Relaxed structures: KMgAuSe2

In KMgAuSe2, every K atom was replaced by Li, Rb or Cs. Each began in the structure of KMgAuSe2, and the atoms and the lattice relaxed within its symmetry.

KMgAuSe2 (P2/c), relaxed in optB86b-vdW (VASP):
{"group": "P2/c", "cell": {"a": 7.296, "b": 5.534, "c": 6.943, "beta": 105.42}, "sites": [["Au", "2b", 0.5, 0.5, 0], ["K", "2e", 0, 0.313, 0.25], ["Mg", "2f", 0.5, 0.0102, 0.75], ["Se", "4g", 0.256, 0.1849, 0.9367]]}

KMgAuSe2 (P2/c), relaxed in r2SCAN+D3(BJ)+SOC (our DFT code):
{"group": "P2/c", "cell": {"a": 7.281, "b": 5.543, "c": 6.862, "beta": 105.72}, "sites": [["Au", "2b", 0.5, 0.5, 0], ["K", "2e", 0, 0.3073, 0.25], ["Mg", "2f", 0.5, 0.0095, 0.75], ["Se", "4g", 0.2584, 0.1882, 0.9349]]}

LiMgAuSe2 (Pccm), relaxed in PBEsol (our DFT code):
{"group": "Pccm", "cell": {"a": 5.197, "b": 6.243, "c": 6.671}, "sites": [["Au", "2b", 0.5, 0.5, 0], ["Li", "2g", 0, 0.5, 0.25], ["Mg", "2f", 0.5, 0, 0.25], ["Se", "4q", 0.1987, 0.2033, 0]]}

LiMgAuSe2 (Pccm), relaxed in optB86b-vdW (VASP):
{"group": "Pccm", "cell": {"a": 5.177, "b": 6.364, "c": 6.707}, "sites": [["Au", "2b", 0.5, 0.5, 0], ["Li", "2g", 0, 0.5, 0.25], ["Mg", "2f", 0.5, 0, 0.25], ["Se", "4q", 0.1992, 0.2026, 0]]}

LiMgAuSe2 (Pccm), relaxed in r2SCAN+D3(BJ)+SOC (our DFT code):
{"group": "Pccm", "cell": {"a": 5.218, "b": 6.288, "c": 6.634}, "sites": [["Au", "2b", 0.5, 0.5, 0], ["Li", "2g", 0, 0.5, 0.25], ["Mg", "2f", 0.5, 0, 0.25], ["Se", "4q", 0.2036, 0.2042, 0]]}

RbMgAuSe2 (started in P2/c), relaxed in PBEsol (our DFT code) (doubtful: it relaxed to a cell whose proportions differ from the given one's by over 8%):
{"group": "Cmme", "cell": {"a": 6.461, "b": 14.245, "c": 5.957}, "sites": [["Au", "4d", 0, 0, 0.5], ["Mg", "4a", 0.25, 0, 0], ["Rb", "4g", 0, 0.25, 0.7184], ["Se", "8m", 0, 0.1167, 0.2035]]}

RbMgAuSe2 (P2/c), relaxed in optB86b-vdW (VASP):
{"group": "P2/c", "cell": {"a": 7.818, "b": 6.029, "c": 6.46, "beta": 114.38}, "sites": [["Au", "2b", 0.5, 0.5, 0], ["Mg", "2f", 0.5, 0.0002, 0.25], ["Rb", "2e", 0, 0.2854, 0.25], ["Se", "4g", 0.2653, 0.2017, 0.8826]]}

RbMgAuSe2 (P2/c), relaxed in r2SCAN+D3(BJ)+SOC (our DFT code):
{"group": "P2/c", "cell": {"a": 7.801, "b": 6.004, "c": 6.436, "beta": 114.35}, "sites": [["Au", "2b", 0.5, 0.5, 0], ["Mg", "2f", 0.5, 0, 0.75], ["Rb", "2e", 0, 0.2835, 0.25], ["Se", "4g", 0.2684, 0.2025, 0.8843]]}

CsMgAuSe2 (started in P2/c), relaxed in PBEsol (our DFT code) (doubtful: it relaxed to a cell whose proportions differ from the given one's by over 8%):
{"group": "Cmme", "cell": {"a": 6.509, "b": 14.437, "c": 6.133}, "sites": [["Au", "4c", 0, 0, 0], ["Cs", "4g", 0, 0.25, 0.2193], ["Mg", "4b", 0.25, 0, 0.5], ["Se", "8m", 0, 0.1118, 0.704]]}

CsMgAuSe2 (P2/c), relaxed in optB86b-vdW (VASP):
{"group": "P2/c", "cell": {"a": 7.916, "b": 6.222, "c": 6.518, "beta": 114.25}, "sites": [["Au", "2b", 0.5, 0.5, 0], ["Cs", "2e", 0, 0.2847, 0.25], ["Mg", "2f", 0.5, 0, 0.75], ["Se", "4g", 0.276, 0.2021, 0.8882]]}

CsMgAuSe2 (started in P2/c), relaxed in r2SCAN+D3(BJ)+SOC (our DFT code):
{"group": "Cmme", "cell": {"a": 6.502, "b": 14.462, "c": 6.199}, "sites": [["Au", "4d", 0, 0, 0.5], ["Cs", "4g", 0, 0.25, 0.7166], ["Mg", "4a", 0.25, 0, 0], ["Se", "8m", 0, 0.11, 0.2029]]}

RbMgAuSe2 (P2/c), held on the lattice of KMgAuSe2, relaxed in r2SCAN (our DFT code):
{"group": "P2/c", "cell": {"a": 7.339, "b": 5.657, "c": 6.932, "beta": 105.42}, "sites": [["Au", "2b", 0.5, 0.5, 0], ["Mg", "2f", 0.5, 0.0021, 0.75], ["Rb", "2e", 0, 0.3082, 0.25], ["Se", "4g", 0.2663, 0.1865, 0.932]]}

RbMgAuSe2 (P2/c), held on the lattice of KMgAuSe2, relaxed in PBEsol (our DFT code):
{"group": "P2/c", "cell": {"a": 7.321, "b": 5.495, "c": 6.906, "beta": 105.38}, "sites": [["Au", "2b", 0.5, 0.5, 0], ["Mg", "2f", 0.5, 0.0024, 0.75], ["Rb", "2e", 0, 0.3085, 0.25], ["Se", "4g", 0.2611, 0.1857, 0.9313]]}

RbMgAuSe2 (P2/c), held on the lattice of KMgAuSe2, relaxed in optB86b-vdW (VASP):
{"group": "P2/c", "cell": {"a": 7.296, "b": 5.538, "c": 6.94, "beta": 105.45}, "sites": [["Au", "2b", 0.5, 0.5, 0], ["Mg", "2f", 0.5, 0.0034, 0.75], ["Rb", "2e", 0, 0.3141, 0.25], ["Se", "4g", 0.2592, 0.1823, 0.9311]]}

RbMgAuSe2 (P2/c), held on the lattice of KMgAuSe2, relaxed in r2SCAN+D3(BJ)+SOC (our DFT code):
{"group": "P2/c", "cell": {"a": 7.281, "b": 5.544, "c": 6.86, "beta": 105.73}, "sites": [["Au", "2b", 0.5, 0.5, 0], ["Mg", "2f", 0.5, 0.0018, 0.75], ["Rb", "2e", 0, 0.3097, 0.25], ["Se", "4g", 0.2617, 0.1855, 0.929]]}
